Relaxed structures: TiMoS4

In TiMoS4, one Ti atom in 4 was replaced by Sc or Hf. All runs used one cell of 24 atoms, in which the atoms and the lattice relaxed.

Sc substituting for Ti in TiMoS4 (P-6m2), 1 in 4, relaxed in r2SCAN+D3(BJ) (VASP):
{"group": "P-6m2", "cell": {"a": 6.557, "c": 11.905}, "sites": [["Mo", "1e", "2/3", "1/3", 0], ["Mo", "3j", 0.1667, 0.3334, 0], ["S", "2g", 0, 0, 0.1273], ["S", "2i", "2/3", "1/3", 0.3755], ["S", "6n", 0.1734, 0.3469, 0.3712], ["S", "6n", 0.5001, 0.0002, 0.1272], ["Sc", "1b", 0, 0, 0.5], ["Ti", "3k", 0.0039, 0.502, 0.5]]}

Hf substituting for Ti in TiMoS4 (P-6m2), 1 in 4, relaxed in r2SCAN+D3(BJ) (VASP):
{"group": "P-6m2", "cell": {"a": 6.537, "c": 12.175}, "sites": [["Hf", "1b", 0, 0, 0.5], ["Mo", "1e", "2/3", "1/3", 0], ["Mo", "3j", 0.1667, 0.3334, 0], ["S", "2g", 0, 0, 0.125], ["S", "2i", "2/3", "1/3", 0.3766], ["S", "6n", 0.1717, 0.3434, 0.3729], ["S", "6n", 0.5001, 0.0002, 0.1249], ["Ti", "3k", 0.0016, 0.5008, 0.5]]}

Hf substituting for Ti in TiMoS4 (P-6m2), 1 in 4, relaxed in PBE+D3(BJ) (VASP):
{"group": "P-6m2", "cell": {"a": 6.489, "c": 11.903}, "sites": [["Hf", "1b", 0, 0, 0.5], ["Mo", "1e", "2/3", "1/3", 0], ["Mo", "3j", 0.1667, 0.3334, 0], ["S", "2g", 0, 0, 0.1287], ["S", "2i", "2/3", "1/3", 0.3731], ["S", "6n", 0.1721, 0.3442, 0.3689], ["S", "6n", 0.5001, 0.0002, 0.1286], ["Ti", "3k", 0.0017, 0.5008, 0.5]]}
